Relaxed structures: Sb4S3Te3

Biaxial strain was applied to Sb4S3Te3 in the (001) plane. Positive strain is tensile. Indices refer to the conventional cell of the ordered crystal (C2/m). The atoms and the rest of the lattice relaxed, so that the only stress is the imposed one.

Sb4S3Te3 (C2/m), unstable to distortion according to a learned potential, relaxed in PBE+D3(BJ) (VASP):
{"group": "C2/m", "cell": {"a": 20.136, "b": 4.072, "c": 6.905, "beta": 94.46}, "sites": [["S", "2d", 0, 0.5, 0.5], ["S", "4i", 0.1573, 0.5, 0.857], ["Sb", "4i", 0.0896, 0, 0.6699], ["Sb", "4i", 0.1007, 0.5, 0.1824], ["Te", "2a", 0, 0, 0], ["Te", "4i", 0.1926, 0, 0.3668]]}

Sb4S3Te3 (C2/m), unstable to distortion according to a learned potential, relaxed in LDA (CP2K):
{"group": "C2/m", "cell": {"a": 19.965, "b": 4.066, "c": 6.899, "beta": 94.12}, "sites": [["S", "2d", 0, 0.5, 0.5], ["S", "4i", 0.1579, 0.5, 0.8536], ["Sb", "4i", 0.0896, 0, 0.6686], ["Sb", "4i", 0.1007, 0.5, 0.1797], ["Te", "2a", 0, 0, 0], ["Te", "4i", 0.1924, 0, 0.364]]}

Sb4S3Te3 (C2/m), -1% biaxial strain in the (001) plane, relaxed in PBE+D3(BJ) (VASP):
{"group": "C2/m", "cell": {"a": 19.935, "b": 4.032, "c": 6.957, "beta": 94.12}, "sites": [["S", "2d", 0, 0.5, 0.5], ["S", "4i", 0.1587, 0.5, 0.8592], ["Sb", "4i", 0.0905, 0, 0.6715], ["Sb", "4i", 0.1009, 0.5, 0.1836], ["Te", "2a", 0, 0, 0], ["Te", "4i", 0.1937, 0, 0.3669]]}

Sb4S3Te3 (C2/m), +1% biaxial strain in the (001) plane, relaxed in PBE+D3(BJ) (VASP):
{"group": "C2/m", "cell": {"a": 20.336, "b": 4.113, "c": 6.858, "beta": 94.85}, "sites": [["S", "2d", 0, 0.5, 0.5], ["S", "4i", 0.1558, 0.5, 0.8553], ["Sb", "4i", 0.0887, 0, 0.6687], ["Sb", "4i", 0.1003, 0.5, 0.1817], ["Te", "2a", 0, 0, 0], ["Te", "4i", 0.1914, 0, 0.3672]]}

Sb4S3Te3 (C2/m), +2% biaxial strain in the (001) plane, relaxed in PBE+D3(BJ) (VASP):
{"group": "C2/m", "cell": {"a": 20.536, "b": 4.154, "c": 6.814, "beta": 95.3}, "sites": [["S", "2d", 0, 0.5, 0.5], ["S", "4i", 0.1543, 0.5, 0.8543], ["Sb", "4i", 0.0878, 0, 0.6679], ["Sb", "4i", 0.0999, 0.5, 0.1813], ["Te", "2a", 0, 0, 0], ["Te", "4i", 0.1901, 0, 0.3683]]}

Sb4S3Te3 (C2/m), +2% biaxial strain in the (001) plane, relaxed in LDA (CP2K):
{"group": "C2/m", "cell": {"a": 20.358, "b": 4.147, "c": 6.807, "beta": 94.85}, "sites": [["S", "2d", 0, 0.5, 0.5], ["S", "4i", 0.1549, 0.5, 0.8507], ["Sb", "4i", 0.0879, 0, 0.6664], ["Sb", "4i", 0.0999, 0.5, 0.1783], ["Te", "2a", 0, 0, 0], ["Te", "4i", 0.1897, 0, 0.3646]]}

Sb4S3Te3 (C2/m), +2% biaxial strain in the (001) plane, other dimensions held, relaxed in PBE+D3(BJ) (VASP):
{"group": "C2/m", "cell": {"a": 20.539, "b": 4.154, "c": 6.906, "beta": 94.55}, "sites": [["S", "2d", 0, 0.5, 0.5], ["S", "4i", 0.1534, 0.5, 0.8515], ["Sb", "4i", 0.0873, 0, 0.6672], ["Sb", "4i", 0.0995, 0.5, 0.1786], ["Te", "2a", 0, 0, 0], ["Te", "4i", 0.1889, 0, 0.3648]]}
